Relaxed structures: CdZnS2

In CdZnS2, one S atom in 12 (next to 4 Cd) was replaced by P, As or Se. All runs used one cell of 24 atoms, in which the atoms and the lattice relaxed.

P substituting for S (next to 4 Cd) in CdZnS2 (Pmm2), 1 in 12, spin-polarized, relaxed in r2SCAN (VASP):
{"group": "Amm2", "cell": {"a": 12.139, "b": 7.848, "c": 11.239}, "sites": [["Cd", "4c", 0.1794, 0, 0.0062], ["Cd", "4c", 0.1814, 0, 0.5011], ["Cd", "4d", 0, 0.2462, 0.2547], ["P", "2a", 0, 0, 0.111], ["S", "2a", 0, 0, 0.6136], ["S", "4c", 0.3501, 0, 0.6343], ["S", "4c", 0.3516, 0, 0.1338], ["S", "4e", 0.5, 0.2496, 0.3824], ["S", "8f", 0.1851, 0.2484, 0.8611], ["Zn", "2b", 0.5, 0, 0.0006], ["Zn", "2b", 0.5, 0, 0.5024], ["Zn", "8f", 0.3481, 0.2493, 0.2508]]}

P substituting for S (next to 4 Cd) in CdZnS2 (Pmm2), 1 in 12, spin-polarized, relaxed in PBEsol (VASP) (doubtful):
{"group": "Amm2", "cell": {"a": 12.022, "b": 7.755, "c": 11.232}, "sites": [["Cd", "4c", 0.1795, 0, 0.0051], ["Cd", "4c", 0.181, 0, 0.5015], ["Cd", "4d", 0, 0.2435, 0.2551], ["P", "2a", 0, 0, 0.1105], ["S", "2a", 0, 0, 0.6152], ["S", "4c", 0.3497, 0, 0.634], ["S", "4c", 0.3514, 0, 0.1334], ["S", "4e", 0.5, 0.2496, 0.3821], ["S", "8f", 0.185, 0.2488, 0.8616], ["Zn", "2b", 0.5, 0, 0.0005], ["Zn", "2b", 0.5, 0, 0.5021], ["Zn", "8f", 0.3478, 0.2491, 0.2508]]}

As substituting for S (next to 4 Cd) in CdZnS2 (Pmm2), 1 in 12, spin-polarized, relaxed in r2SCAN (VASP):
{"group": "Amm2", "cell": {"a": 12.202, "b": 7.814, "c": 11.309}, "sites": [["As", "2a", 0, 0, 0.1075], ["Cd", "4c", 0.1821, 0, 0.5026], ["Cd", "4c", 0.1862, 0, 0.0035], ["Cd", "4d", 0, 0.2496, 0.26], ["S", "2a", 0, 0, 0.614], ["S", "4c", 0.3506, 0, 0.6341], ["S", "4c", 0.3538, 0, 0.1338], ["S", "4e", 0.5, 0.2495, 0.382], ["S", "8f", 0.1868, 0.2499, 0.3605], ["Zn", "2b", 0.5, 0, 0.5025], ["Zn", "2b", 0.5, 0, 0.9999], ["Zn", "8f", 0.3489, 0.2488, 0.2505]]}

As substituting for S (next to 4 Cd) in CdZnS2 (Pmm2), 1 in 12, spin-polarized, relaxed in PBEsol (VASP):
{"group": "Amm2", "cell": {"a": 12.075, "b": 7.757, "c": 11.272}, "sites": [["As", "2a", 0, 0, 0.1076], ["Cd", "4c", 0.1812, 0, 0.5023], ["Cd", "4c", 0.1865, 0, 0.0026], ["Cd", "4d", 0, 0.2488, 0.2595], ["S", "2a", 0, 0, 0.6148], ["S", "4c", 0.3501, 0, 0.6338], ["S", "4c", 0.3536, 0, 0.1342], ["S", "4e", 0.5, 0.2497, 0.382], ["S", "8f", 0.1865, 0.2499, 0.3612], ["Zn", "2b", 0.5, 0, 0.5021], ["Zn", "2b", 0.5, 0, 0.9998], ["Zn", "8f", 0.3486, 0.2494, 0.2506]]}

Se substituting for S (next to 4 Cd) in CdZnS2 (Pmm2), 1 in 12, relaxed in r2SCAN (VASP):
{"group": "Amm2", "cell": {"a": 12.165, "b": 7.945, "c": 11.196}, "sites": [["Cd", "4c", 0.1815, 0, 0.5024], ["Cd", "4c", 0.1889, 0, 0.9982], ["Cd", "4d", 0, 0.2444, 0.7564], ["S", "2a", 0, 0, 0.6126], ["S", "4c", 0.3504, 0, 0.6354], ["S", "4c", 0.3524, 0, 0.136], ["S", "4e", 0.5, 0.25, 0.8837], ["S", "8f", 0.1855, 0.2486, 0.3611], ["Se", "2a", 0, 0, 0.11], ["Zn", "2b", 0.5, 0, 0.0018], ["Zn", "2b", 0.5, 0, 0.5026], ["Zn", "8f", 0.3485, 0.2499, 0.2512]]}

Se substituting for S (next to 4 Cd) in CdZnS2 (Pmm2), 1 in 12, relaxed in PBEsol (VASP):
{"group": "Amm2", "cell": {"a": 12.051, "b": 7.89, "c": 11.143}, "sites": [["Cd", "4c", 0.181, 0, 0.5023], ["Cd", "4c", 0.1886, 0, 0.9979], ["Cd", "4d", 0, 0.2442, 0.7563], ["S", "2a", 0, 0, 0.6132], ["S", "4c", 0.35, 0, 0.6352], ["S", "4c", 0.352, 0, 0.1359], ["S", "4e", 0.5, 0.25, 0.3836], ["S", "8f", 0.185, 0.2485, 0.3617], ["Se", "2a", 0, 0, 0.1107], ["Zn", "2b", 0.5, 0, 0.0013], ["Zn", "2b", 0.5, 0, 0.5021], ["Zn", "8f", 0.3482, 0.25, 0.2509]]}
